Relaxed structures: CoPtNi2Si5

In CoPtNi2Si5, every Ni atom was replaced by Ru, Pd or Ir. Each began in the structure of CoPtNi2Si5, and the atoms and the lattice relaxed within its symmetry.

CoPtNi2Si5 (P3m1), relaxed in PBEsol:
{"group": "P3m1", "cell": {"a": 3.729, "c": 9.901}, "sites": [["Co", "1a", 0, 0, 0.3628], ["Ni", "1b", "1/3", "2/3", 0.9794], ["Ni", "1c", "2/3", "1/3", 0.6681], ["Pt", "1b", "1/3", "2/3", 0.2311], ["Si", "1a", 0, 0, 0.1001], ["Si", "1a", 0, 0, 0.5826], ["Si", "1b", "1/3", "2/3", 0.7498], ["Si", "1c", "2/3", "1/3", 0.4225], ["Si", "1c", "2/3", "1/3", 0.9037]]}

CoPtNi2Si5 (P3m1), relaxed in r2SCAN+rVV10:
{"group": "P3m1", "cell": {"a": 3.728, "c": 9.879}, "sites": [["Co", "1a", 0, 0, 0.3624], ["Ni", "1b", "1/3", "2/3", 0.9797], ["Ni", "1c", "2/3", "1/3", 0.6687], ["Pt", "1b", "1/3", "2/3", 0.2317], ["Si", "1a", 0, 0, 0.0959], ["Si", "1a", 0, 0, 0.583], ["Si", "1b", "1/3", "2/3", 0.7501], ["Si", "1c", "2/3", "1/3", 0.4248], ["Si", "1c", "2/3", "1/3", 0.9037]]}

CoPtRu2Si5 (P3m1), unstable to distortion according to a learned potential, relaxed in PBEsol (doubtful: it relaxed to a cell whose proportions differ from the given one's by over 8%):
{"group": "P3m1", "cell": {"a": 3.721, "c": 10.8}, "sites": [["Co", "1a", 0, 0, 0.358], ["Pt", "1b", "1/3", "2/3", 0.2357], ["Ru", "1b", "1/3", "2/3", 0.9868], ["Ru", "1c", "2/3", "1/3", 0.6596], ["Si", "1a", 0, 0, 0.1233], ["Si", "1a", 0, 0, 0.5587], ["Si", "1b", "1/3", "2/3", 0.765], ["Si", "1c", "2/3", "1/3", 0.4194], ["Si", "1c", "2/3", "1/3", 0.8935]]}

CoPtRu2Si5 (P3m1), unstable to distortion according to a learned potential, relaxed in r2SCAN+rVV10:
{"group": "P3m1", "cell": {"a": 3.638, "c": 11.396}, "sites": [["Co", "1a", 0, 0, 0.3627], ["Pt", "1b", "1/3", "2/3", 0.2243], ["Ru", "1b", "1/3", "2/3", 0.9795], ["Ru", "1c", "2/3", "1/3", 0.6659], ["Si", "1a", 0, 0, 0.1278], ["Si", "1a", 0, 0, 0.5531], ["Si", "1b", "1/3", "2/3", 0.7688], ["Si", "1c", "2/3", "1/3", 0.4294], ["Si", "1c", "2/3", "1/3", 0.8884]]}

CoPtPd2Si5 (P3m1), relaxed in PBEsol:
{"group": "P3m1", "cell": {"a": 3.748, "c": 11.157}, "sites": [["Co", "1a", 0, 0, 0.362], ["Pd", "1b", "1/3", "2/3", 0.9865], ["Pd", "1c", "2/3", "1/3", 0.665], ["Pt", "1b", "1/3", "2/3", 0.2292], ["Si", "1a", 0, 0, 0.1372], ["Si", "1a", 0, 0, 0.555], ["Si", "1b", "1/3", "2/3", 0.766], ["Si", "1c", "2/3", "1/3", 0.4082], ["Si", "1c", "2/3", "1/3", 0.8909]]}

CoPtPd2Si5 (P3m1), relaxed in r2SCAN+rVV10:
{"group": "P3m1", "cell": {"a": 3.726, "c": 11.313}, "sites": [["Co", "1a", 0, 0, 0.3626], ["Pd", "1b", "1/3", "2/3", 0.9873], ["Pd", "1c", "2/3", "1/3", 0.6611], ["Pt", "1b", "1/3", "2/3", 0.228], ["Si", "1a", 0, 0, 0.138], ["Si", "1a", 0, 0, 0.5526], ["Si", "1b", "1/3", "2/3", 0.7714], ["Si", "1c", "2/3", "1/3", 0.4149], ["Si", "1c", "2/3", "1/3", 0.8841]]}

CoPtIr2Si5 (P3m1), unstable to distortion according to a learned potential, relaxed in PBEsol:
{"group": "P3m1", "cell": {"a": 3.85, "c": 10.305}, "sites": [["Co", "1a", 0, 0, 0.3563], ["Ir", "1b", "1/3", "2/3", 0.9876], ["Ir", "1c", "2/3", "1/3", 0.6594], ["Pt", "1b", "1/3", "2/3", 0.2456], ["Si", "1a", 0, 0, 0.1189], ["Si", "1a", 0, 0, 0.5677], ["Si", "1b", "1/3", "2/3", 0.7551], ["Si", "1c", "2/3", "1/3", 0.4088], ["Si", "1c", "2/3", "1/3", 0.9005]]}

CoPtIr2Si5 (P3m1), unstable to distortion according to a learned potential, relaxed in r2SCAN+rVV10:
{"group": "P3m1", "cell": {"a": 3.842, "c": 10.336}, "sites": [["Co", "1a", 0, 0, 0.3563], ["Ir", "1b", "1/3", "2/3", 0.9869], ["Ir", "1c", "2/3", "1/3", 0.6599], ["Pt", "1b", "1/3", "2/3", 0.2451], ["Si", "1a", 0, 0, 0.1187], ["Si", "1a", 0, 0, 0.5668], ["Si", "1b", "1/3", "2/3", 0.7557], ["Si", "1c", "2/3", "1/3", 0.4118], ["Si", "1c", "2/3", "1/3", 0.899]]}

CoPtRu2Si5 (P3m1), held on the lattice of CoPtNi2Si5, relaxed in r2SCAN:
{"group": "P3m1", "cell": {"a": 3.732, "c": 9.919}, "sites": [["Co", "1a", 0, 0, 0.3546], ["Pt", "1b", "1/3", "2/3", 0.2483], ["Ru", "1b", "1/3", "2/3", 0.9915], ["Ru", "1c", "2/3", "1/3", 0.6559], ["Si", "1a", 0, 0, 0.1138], ["Si", "1a", 0, 0, 0.5672], ["Si", "1b", "1/3", "2/3", 0.76], ["Si", "1c", "2/3", "1/3", 0.4119], ["Si", "1c", "2/3", "1/3", 0.8967]]}

CoPtRu2Si5 (P3m1), held on the lattice of CoPtNi2Si5, relaxed in PBEsol:
{"group": "P3m1", "cell": {"a": 3.729, "c": 9.901}, "sites": [["Co", "1a", 0, 0, 0.3552], ["Pt", "1b", "1/3", "2/3", 0.2483], ["Ru", "1b", "1/3", "2/3", 0.9914], ["Ru", "1c", "2/3", "1/3", 0.6556], ["Si", "1a", 0, 0, 0.1145], ["Si", "1a", 0, 0, 0.5683], ["Si", "1b", "1/3", "2/3", 0.759], ["Si", "1c", "2/3", "1/3", 0.4103], ["Si", "1c", "2/3", "1/3", 0.8974]]}

CoPtRu2Si5 (P3m1), held on the lattice of CoPtNi2Si5, relaxed in r2SCAN+rVV10:
{"group": "P3m1", "cell": {"a": 3.728, "c": 9.876}, "sites": [["Co", "1a", 0, 0, 0.3543], ["Pt", "1b", "1/3", "2/3", 0.2489], ["Ru", "1b", "1/3", "2/3", 0.9919], ["Ru", "1c", "2/3", "1/3", 0.6558], ["Si", "1a", 0, 0, 0.1135], ["Si", "1a", 0, 0, 0.5675], ["Si", "1b", "1/3", "2/3", 0.7597], ["Si", "1c", "2/3", "1/3", 0.4114], ["Si", "1c", "2/3", "1/3", 0.897]]}
